Crystal record: LaPtAuAl5 (Imm2)

The starting structure is a calculated one from the Open Quantum Materials Database.

How was it computed?
r2SCAN: meta-GGA DFT (VASP), gave the structure
PBEsol: plane-wave DFT (VASP), relaxed for itself
PET-OMat-S: machine-learned potential, relaxed for itself

Computing times, on virtual CPUs of a shared Intel Xeon server
Method | k-points | One run
r2SCAN (VASP) | 10×10×10 | not given
r2SCAN (GPAW) | 10×10×10 | 13 min on 8 CPUs
PBEsol (VASP) | 10×10×10 | not given
TM (VASP) | 10×10×10 | not given
r2SCAN+rVV10 (VASP) | 10×10×10 | not given
PET-OMat-S | n/a | under 1 s on 1 CPU
One run is the wall time to compute the 8-atom cell from scratch, at fixed geometry with those k-points, plus any analysis of its bands, orbitals and charges, which differs between methods.

The density of states is a broadened average over interpolated bands, and can be 20% or more from the value at the Fermi level itself.

Where are the atoms?
{"space_group": "Imm2 (No. 44)", "abc_angstrom": [4.159, 7.301, 9.961], "angles": [90, 90, 90], "sites": [["Al", "2b", 0.5, 0, 0.4969], ["Al", "4d", 0, 0.1826, 0.3475], ["Al", "4d", 0, 0.1927, 0.6437], ["La", "2a", 0, 0, 0.9997], ["Pt", "2b", 0.5, 0, 0.2563], ["Au", "2b", 0, 0.5, 0.2439]]}

What does the calculation predict?
Property | r2SCAN | PBEsol | PET-OMat-S
Formation energy (eV/atom) | −0.785 | −0.717 | −0.709
Volume per atom (Å³) | 18.90 | 18.70 | 19.20
Bulk modulus (GPa) | n/a | n/a | 93
Density of states at E_F (states/eV per atom) | 0.28 | 0.31 | n/a

It has no band gap in r2SCAN.

What is known of its stability?
At 0 K, PET-OMat-S finds no imaginary vibration in a supercell of 64 atoms.